Ba3CaBiTe2Br (Immm)

Ba3CaBiTe2Br was built from Sr4BiTe2Br (I4/mmm) by replacing Sr by Ba, then replacing 25% of the Ba by Ca in an ordered pattern.

Method
HSE06: hybrid DFT (our DFT code), gave the structure
G0W0@HSE06: many-body GW (VASP), at the HSE06 geometry
r2SCAN: meta-GGA DFT (our DFT code), relaxed for itself

Computing times, on virtual CPUs of a shared AMD EPYC server
Method | k-points | One run
HSE06 (our DFT code) | 5×5×5 | 51 s on 6 CPUs
r2SCAN (our DFT code) | 5×5×5 | 92 s on 1 CPU
G0W0@HSE06 (VASP) | 2×2×2 | not given
evGW0@PBEsol (VASP) | 2×2×2 | not given
One run is the wall time to compute the 8-atom cell from scratch, at fixed geometry with those k-points, plus any analysis of its bands, orbitals and charges, which differs between methods.

The G0W0@HSE06 gap is rough, as its basis and k-mesh aren't fully converged. Spin-orbit coupling is left out of the properties listed below, though the crystal holds Bi and Te. The formation energy's elemental references include the Br2 molecule.

Structure
Orthorhombic, Immm (No. 71), with a = 6.832 Å, b = 6.993 Å, c = 13.716 Å
Br 2c (0, 0, 1/2)
Ca 2b (1/2, 0, 0)
Ba 2d (0, 1/2, 0), 4i (0, 0, 0.2467)
Te 4j (1/2, 0, 0.2369)
Bi 2a (0, 0, 0)

Stability
At 0 K, HSE06 finds it unstable, with imaginary vibration at the zone centre (down to 50i cm⁻¹).

Properties
Property | HSE06 | G0W0@HSE06 | r2SCAN
Band gap (eV) | 1.14 | 1.52 | 0.85
Formation energy (eV/atom) | −1.770 | n/a | −1.855
Volume per atom (Å³) | 40.95 | n/a | 41.09
Harmonic-mean hole mass (m_e) | n/a | n/a | 0.38

In HSE06 the gap is nearly direct. The self-consistent evGW0@PBEsol in the program VASP gives a band gap of 1.37 eV. PBEsol in our DFT code disagrees on the band gap, giving 0.40 eV.